Relaxed structures: PtZn2Al

In PtZn2Al, every Al atom was replaced by Si, Ga or Ge. Each began in the structure of PtZn2Al, and the atoms and the lattice relaxed within its symmetry.

PtZn2Al (P63/mmc), relaxed in BLYP (VASP):
{"group": "P6_3/mmc", "cell": {"a": 4.312, "c": 8.397}, "sites": [["Al", "2b", 0, 0, 0.25], ["Pt", "2c", "1/3", "2/3", 0.25], ["Zn", "4f", "1/3", "2/3", 0.5715]]}

PtZn2Al (P63/mmc), relaxed in BEEF-vdW (VASP):
{"group": "P6_3/mmc", "cell": {"a": 4.275, "c": 8.184}, "sites": [["Al", "2b", 0, 0, 0.25], ["Pt", "2c", "1/3", "2/3", 0.25], ["Zn", "4f", "1/3", "2/3", 0.5749]]}

PtZn2Si (P63/mmc), relaxed in BEEF-vdW (VASP):
{"group": "P6_3/mmc", "cell": {"a": 4.228, "c": 8.133}, "sites": [["Pt", "2c", "1/3", "2/3", 0.25], ["Si", "2b", 0, 0, 0.25], ["Zn", "4f", "1/3", "2/3", 0.5782]]}

PtZn2Si (P63/mmc), relaxed in r2SCAN+SOC (our DFT code):
{"group": "P6_3/mmc", "cell": {"a": 4.161, "c": 8.002}, "sites": [["Pt", "2c", "1/3", "2/3", 0.25], ["Si", "2b", 0, 0, 0.25], ["Zn", "4f", "1/3", "2/3", 0.5782]]}

PtZn2Si (P63/mmc), relaxed in HSE06 (our DFT code):
{"group": "P6_3/mmc", "cell": {"a": 4.17, "c": 8.046}, "sites": [["Pt", "2c", "1/3", "2/3", 0.25], ["Si", "2b", 0, 0, 0.25], ["Zn", "4f", "1/3", "2/3", 0.5783]]}

PtZn2Ga (P63/mmc), relaxed in BLYP (VASP):
{"group": "P6_3/mmc", "cell": {"a": 4.381, "c": 8.369}, "sites": [["Ga", "2b", 0, 0, 0.25], ["Pt", "2c", "1/3", "2/3", 0.25], ["Zn", "4f", "1/3", "2/3", 0.5698]]}

PtZn2Ga (P63/mmc), relaxed in BEEF-vdW (VASP):
{"group": "P6_3/mmc", "cell": {"a": 4.322, "c": 8.177}, "sites": [["Ga", "2b", 0, 0, 0.25], ["Pt", "2c", "1/3", "2/3", 0.25], ["Zn", "4f", "1/3", "2/3", 0.5742]]}

PtZn2Ga (P63/mmc), relaxed in r2SCAN+SOC (our DFT code):
{"group": "P6_3/mmc", "cell": {"a": 4.241, "c": 8.0}, "sites": [["Ga", "2b", 0, 0, 0.25], ["Pt", "2c", "1/3", "2/3", 0.25], ["Zn", "4f", "1/3", "2/3", 0.5757]]}

PtZn2Ga (P63/mmc), relaxed in HSE06 (our DFT code):
{"group": "P6_3/mmc", "cell": {"a": 4.264, "c": 8.057}, "sites": [["Ga", "2b", 0, 0, 0.25], ["Pt", "2c", "1/3", "2/3", 0.25], ["Zn", "4f", "1/3", "2/3", 0.5758]]}

PtZn2Ge (P63/mmc), relaxed in BEEF-vdW (VASP):
{"group": "P6_3/mmc", "cell": {"a": 4.381, "c": 8.099}, "sites": [["Ge", "2b", 0, 0, 0.25], ["Pt", "2c", "1/3", "2/3", 0.25], ["Zn", "4f", "1/3", "2/3", 0.5768]]}

PtZn2Ge (P63/mmc), relaxed in r2SCAN+SOC (our DFT code):
{"group": "P6_3/mmc", "cell": {"a": 4.287, "c": 7.959}, "sites": [["Ge", "2b", 0, 0, 0.25], ["Pt", "2c", "1/3", "2/3", 0.25], ["Zn", "4f", "1/3", "2/3", 0.577]]}

PtZn2Ge (P63/mmc), relaxed in HSE06 (our DFT code):
{"group": "P6_3/mmc", "cell": {"a": 4.297, "c": 8.006}, "sites": [["Ge", "2b", 0, 0, 0.25], ["Pt", "2c", "1/3", "2/3", 0.25], ["Zn", "4f", "1/3", "2/3", 0.5771]]}

PtZn2Si (P63/mmc), held on the lattice of PtZn2Al, relaxed in r2SCAN (our DFT code):
{"group": "P6_3/mmc", "cell": {"a": 4.218, "c": 8.02}, "sites": [["Pt", "2c", "1/3", "2/3", 0.25], ["Si", "2b", 0, 0, 0.25], ["Zn", "4f", "1/3", "2/3", 0.5788]]}

PtZn2Si (P63/mmc), held on the lattice of PtZn2Al, relaxed in PBEsol (our DFT code):
{"group": "P6_3/mmc", "cell": {"a": 4.21, "c": 7.965}, "sites": [["Pt", "2c", "1/3", "2/3", 0.25], ["Si", "2b", 0, 0, 0.25], ["Zn", "4f", "1/3", "2/3", 0.5787]]}

PtZn2Si (P63/mmc), held on the lattice of PtZn2Al, relaxed in BEEF-vdW (VASP):
{"group": "P6_3/mmc", "cell": {"a": 4.276, "c": 8.183}, "sites": [["Pt", "2c", "1/3", "2/3", 0.25], ["Si", "2b", 0, 0, 0.25], ["Zn", "4f", "1/3", "2/3", 0.5786]]}

PtZn2Si (P63/mmc), held on the lattice of PtZn2Al, relaxed in r2SCAN+SOC (our DFT code):
{"group": "P6_3/mmc", "cell": {"a": 4.216, "c": 8.006}, "sites": [["Pt", "2c", "1/3", "2/3", 0.25], ["Si", "2b", 0, 0, 0.25], ["Zn", "4f", "1/3", "2/3", 0.5786]]}

PtZn2Si (P63/mmc), held on the lattice of PtZn2Al, relaxed in HSE06 (our DFT code):
{"group": "P6_3/mmc", "cell": {"a": 4.23, "c": 8.079}, "sites": [["Pt", "2c", "1/3", "2/3", 0.25], ["Si", "2b", 0, 0, 0.25], ["Zn", "4f", "1/3", "2/3", 0.5786]]}
